Computed properties of HfMnCuRh (F-43m)

This crystal was derived from HfMnIrRh (F-43m) by replacing Ir by Cu.

The geometry is from r2SCAN (our DFT code, 500 eV cutoff) under symmetry constraints. Values from the hybrid HSE06 (our DFT code) and PBEsol (our DFT code) follow a separate relaxation.

Computing times, on virtual CPUs of a shared AMD EPYC server
Method | k-points | One run
r2SCAN (our DFT code) | 10×10×10 | 70 s on 1 CPU
PBEsol (our DFT code) | 10×10×10 | 47 s on 1 CPU
mBEEF (VASP) | 10×10×10 | not given
r2SCAN (our DFT code, second run) | 10×10×10 | 33 s on 1 CPU
HSE06 (our DFT code) | 8×8×8 | 45 s on 8 CPUs
PBEsol+DMFT (w2dynamics) | 16×16×16 | not given
One run is the wall time to compute the 4-atom cell from scratch, at fixed geometry with those k-points, plus any analysis of its bands, orbitals and charges, which differs between methods. DMFT's k-points and times are for primitive cells, which can have fewer atoms, and one run covers its bands and all the iterations of its loop.

A machine-learned potential finds that this structure, once disturbed, distorts and gains at least 30 meV per atom. r2SCAN tends to overstate a metal's moments. The formation energy's elemental references include antiferromagnetic fcc Mn. HSE06 tends to make a metal's bands too wide and its moments too large, so a GGA is often nearer to measurement. The density of states is a broadened average over interpolated bands, and can be 20% or more from the value at the Fermi level itself. Bulk HfMnCuRh was computed with parallel spins. At its relaxed geometry under PBEsol, one antiparallel start ends within 15 meV per magnetic atom, so the true order is left open.

The crystal is cubic (F-43m). Its primitive cell in extended XYZ format, in Å:
4
Lattice="0 3.1417 3.1417 3.1417 0 3.1417 3.1417 3.1417 0" pbc="T T T"
Mn 3.142 3.142 3.142
Rh 4.713 4.713 4.713
Hf 0 0 0
Cu 1.571 1.571 1.571

Property | Method and value
Formation energy (eV/atom) | r2SCAN gives −0.414, HSE06 gives −0.478, PBEsol gives −0.204
Spin moment per atom (μB) | r2SCAN gives 1.12, HSE06 gives 1.20, PBEsol gives 1.01
Volume per atom (Å³) | r2SCAN gives 15.50, HSE06 gives 15.86, PBEsol gives 14.98
Bulk modulus (GPa) | HSE06 gives 146
Density of states at E_F (states/eV per atom) | r2SCAN gives 0.63, HSE06 gives 0.49, PBEsol gives 0.78

It has no band gap in r2SCAN. It has none in HSE06 either. Dynamical mean-field theory (PBEsol+DMFT in w2dynamics; U = 6 eV and J = 0.76 eV on Mn d; U = 4.5 eV and J = 0.67 eV on Rh d) describes the paramagnet at 600 K. Such results depend on U and J. The paramagnet is a bad metal, in which d electrons of Mn scatter too strongly to form quasiparticles, so it has no mass enhancement. It has unscreened d moments of up to 3.7 μB.

At 0 K, r2SCAN finds no imaginary vibration at the zone centre, though PBEsol finds almost no stiffness against one strain.